Hf2Ge3O10 (C2/m)

Hf2Ge3O10 was modelled from Hf2Zr3O10 (C2/m; itself made from ZrO2 by substitution) by replacing Zr by Ge.

Structure relaxed by PBEsol in the program VASP. Also run on that structure: the hybrid HSE06@PBE (GPAW) and LAK (VASP). Relaxed separately: the machine-learned potential MACE-MPA-0.

Computing times, on virtual CPUs of a shared server
Method | k-points | One run
PBEsol (VASP) | 7×7×7 | not given
LAK (VASP) | 7×7×7 | not given
HSE06@PBE (GPAW) | 4×4×4 | 22 min on 8 CPUs
MACE-MPA-0 | n/a | under 1 s on 1 CPU
One run is the wall time to compute the 15-atom cell from scratch, at fixed geometry with those k-points, plus any analysis of its bands, orbitals and charges, which differs between methods.

The cell's proportions changed by 38% as it relaxed. A machine-learned potential finds that this structure, once disturbed, distorts and gains at least 168 meV per atom.

{"space_group": "C2/m (No. 12)", "abc_angstrom": [9.83, 5.014, 7.625], "angles": [90, 121.52, 90], "sites": [["O", "8j", 0.191, 0.2512, 0.3181], ["O", "8j", 0.3891, 0.2598, 0.0567], ["O", "4h", 0, 0.2619, 0.5], ["Ge", "2a", 0, 0, 0], ["Ge", "4i", 0.3508, 0, 0.5124], ["Hf", "4i", 0.7697, 0, 0.1657]]}

Hf has 6 O at 2.06 to 2.13 Å.

At 0 K, MACE-MPA-0 finds it unstable, with imaginary vibration at the zone centre (down to 247i cm⁻¹).

Band gap (eV): PBEsol gives 1.62, HSE06@PBE gives 3.16, LAK gives 2.40
Formation energy (eV/atom): PBEsol gives −2.183, MACE-MPA-0 gives −2.237
Volume per atom (Å³): PBEsol gives 10.68, MACE-MPA-0 gives 11.06
Harmonic-mean electron mass (m_e): PBEsol gives 0.346, LAK gives 0.380

In PBEsol the gap is direct; the valence edge is mainly O p; the conduction edge is mainly Ge s, O s and O p.